Relaxed structures: HfSi2

The outermost plane of Hf on both faces of a (0001) film of HfSi2 was replaced by V, Zr or Nb. The film has 15 atoms in its cell. They relaxed, at the in-plane lattice that an earlier step gave it.

A (0001) film of HfSi2, about 11 Å thick, relaxed in PBEsol:
15
Lattice="4.907 0 0 -2.4535 4.2495 0 0 0 22.0758" pbc="T T F"
Hf 1.227 2.125 6.498
Si 3.651 0.598 6.588
Si -1.197 3.652 6.588
Si 1.155 0.702 8.789
Hf -1.227 2.125 8.759
Si 1.299 3.547 8.789
Hf 2.453 0 11.038
Si 0 1.348 11.038
Si 2.453 2.902 11.038
Si 3.752 0.702 13.287
Hf 1.227 2.125 13.317
Si -1.299 3.547 13.287
Si 1.256 0.598 15.487
Si 1.197 3.652 15.487
Hf -1.227 2.125 15.577

A (0001) film of HfSi2, about 11 Å thick, with V for the outermost Hf, spin-polarized, relaxed in PBEsol:
15
Lattice="4.907 0 0 -2.4535 4.2495 0 0 0 22.0786" pbc="T T F"
Si 3.658 0.417 6.61
Si -1.204 3.833 6.61
V 1.227 2.125 6.822
Hf -1.227 2.125 8.7
Si 1.171 0.717 8.811
Si 1.283 3.532 8.811
Hf 2.453 0 11.039
Si 0 1.344 11.039
Si 2.453 2.906 11.039
Si 3.736 0.717 13.268
Si -1.283 3.532 13.268
Hf 1.227 2.125 13.379
V -1.227 2.125 15.256
Si 1.249 0.417 15.469
Si 1.204 3.833 15.469

A (0001) film of HfSi2, about 11 Å thick, with Zr for the outermost Hf, relaxed in PBEsol:
15
Lattice="4.907 0 0 -2.4535 4.2495 0 0 0 22.0786" pbc="T T F"
Zr 1.227 2.125 6.45
Si 3.653 0.599 6.616
Si -1.2 3.651 6.616
Si 1.158 0.711 8.785
Hf -1.227 2.125 8.774
Si 1.295 3.538 8.785
Hf 2.453 0 11.039
Si 0 1.341 11.039
Si 2.453 2.909 11.039
Si 3.749 0.711 13.293
Hf 1.227 2.125 13.304
Si -1.295 3.538 13.293
Si 1.254 0.599 15.462
Si 1.2 3.651 15.462
Zr -1.227 2.125 15.629

A (0001) film of HfSi2, about 11 Å thick, with Nb for the outermost Hf, relaxed in PBEsol:
15
Lattice="4.907 0 0 -2.4535 4.2495 0 0 0 22.0786" pbc="T T F"
Si 3.652 0.503 6.564
Si -1.199 3.746 6.564
Nb 1.227 2.125 6.688
Hf -1.227 2.125 8.714
Si 1.153 0.691 8.805
Si 1.3 3.558 8.805
Hf 2.453 0 11.039
Si 0 1.354 11.039
Si 2.453 2.896 11.039
Si 3.754 0.691 13.273
Si -1.3 3.558 13.273
Hf 1.227 2.125 13.365
Nb -1.227 2.125 15.39
Si 1.255 0.503 15.515
Si 1.199 3.746 15.515
